BaMgPt2Al (I-4m2)

The starting structure is a calculated one from the Open Quantum Materials Database.

Method
Structure relaxed by r2SCAN in our DFT code. Relaxed separately: the hybrid HSE06 (our DFT code).

Computing times, on virtual CPUs of a shared AMD EPYC server
Method | k-points | One run
r2SCAN (our DFT code) | 9×9×9 | 68 s on 1 CPU
TM (VASP) | 9×9×9 | not given
SCAN (GPAW) | 9×9×9 | not given
HSE06 (our DFT code) | 7×7×7 | 55 s on 4 CPUs
One run is the wall time to compute the 5-atom cell from scratch, at fixed geometry with those k-points, plus any analysis of its bands, orbitals and charges, which differs between methods.

The plasma energy is the unscreened one, from the bands' slopes on the Fermi surface, which was sampled on a fine grid of its own, and not on the k-mesh. It is not the plasmon's energy, which is shifted by transitions between bands. Among metals that have been measured, Drude fits to optical data mostly come within 10% of such values for simple and noble metals. They are up to about 40% lower for transition metals and their compounds, and lower still for strongly correlated ones. The mean over directions is a root mean square. Spin-orbit coupling can matter with Pt: in tests on metals with 5d elements, it lowered the plasma energy by 5% typically and 17% at most. The resistivity is only the part that phonons cause in a perfect, ordered crystal, by the Boltzmann equation with harmonic phonons and no thermal expansion. In tests, half of 74 compounds measured 1.1 to 2 times r2SCAN's value, or 1.2 to 2.1 times PBEsol's, in part from their defects. A quarter measured more, carbides often several times as much, and a few about a third less than was computed. Spin-orbit coupling is left out, and can matter with Pt: in tests with Ta, W, Re, Ir and Pt, leaving it out put the resistivity 4 to 36% low. The mean over directions is the inverse of the mean conductivity, and is near a polycrystal's value. HSE06 tends to make a metal's bands too wide and its moments too large, so a GGA is often nearer to measurement.

Properties
Method | Formation energy (eV/atom) | Volume per atom (Å³) | Resistivity from phonons at 300 K (mean over directions), in μΩ cm | Drude plasma energy (mean over directions), in eV
r2SCAN | −0.904 | 21.75 | 16.4 | 4.77
HSE06 | −0.909 | 21.76 | n/a | n/a

It has no band gap in r2SCAN. It has none in HSE06 either. Local-orbital optB88-vdW in the program CP2K has no result, as it failed a test of convergence.

Stability
At 0 K, r2SCAN finds no imaginary vibration in a supercell of 135 atoms.

Structure
The crystal is tetragonal (I-4m2). Its primitive cell in JSON:
{"lattice_angstrom": [[-4.3171, 0.0, 0.0], [0.0, 4.3171, 0.0], [2.1586, -2.1586, -5.8347]], "species": ["Mg", "Al", "Ba", "Pt", "Pt"], "fractional": [[0.25, 0.75, 0.5], [0.75, 0.25, 0.5], [0.0, 0.0, 0.0], [0.6241, 0.6241, 0.2482], [0.3759, 0.3759, 0.7518]]}